Computed properties of LiTi3Co8Si4 (Pm-3m)

This crystal was built from TiCo2Si (Fm-3m) by replacing 25% of the Ti by Li in an ordered pattern.

How was it computed?
The geometry is from PBEsol (VASP, 520 eV cutoff) under symmetry constraints. Single-point runs followed with OFR2 (VASP). Values from the machine-learned potential PET-OMat-S follow a separate relaxation.

Computing times, on virtual CPUs of a shared Intel Xeon server
Method | k-points | One run
PBEsol (VASP) | 6×6×6 | 2.2 min on 4 CPUs
OFR2 (VASP) | 6×6×6 | 7.7 min on 6 CPUs
r2SCAN (VASP) | 6×6×6 | 5.3 min on 6 CPUs
PET-OMat-S | n/a | under 1 s on 1 CPU
One run is the wall time to compute the 16-atom cell from scratch, at fixed geometry with those k-points, plus any analysis of its bands, orbitals and charges, which differs between methods.

OFR2 is an orbital-free form of r2SCAN, made for metals, which takes the density's Laplacian in place of the kinetic energy density. Bulk LiTi3Co8Si4 was computed with parallel spins. At its relaxed geometry under PBEsol, one antiparallel start ends about 25 meV per magnetic atom higher, and no other order was tried.

Where are the atoms?
{"space_group": "Pm-3m (No. 221)", "abc_angstrom": [5.619, 5.619, 5.619], "angles": [90, 90, 90], "sites": [["Si", "1b", 0.5, 0.5, 0.5], ["Si", "3d", 0, 0, 0.5], ["Li", "1a", 0, 0, 0], ["Ti", "3c", 0, 0.5, 0.5], ["Co", "8g", 0.2511, 0.2511, 0.2511]]}

What does the calculation predict?
Property | Method and value
Formation energy (eV/atom) | PBEsol gives −0.687, PET-OMat-S gives −0.630
Spin moment per atom (μB) | PBEsol gives 0.31, OFR2 gives 0.31
Volume per atom (Å³) | PBEsol gives 11.09, PET-OMat-S gives 11.48
Bulk modulus (GPa) | PET-OMat-S gives 190

It has no band gap in PBEsol, and the states at the Fermi level are mainly Co d.

What is known of its stability?
At 0 K, PET-OMat-S finds no imaginary vibration at the zone centre. Its PBEsol energy of mixing from TiCo2Si and LiCo2Si in the Fm-3m structure is −17 meV/atom.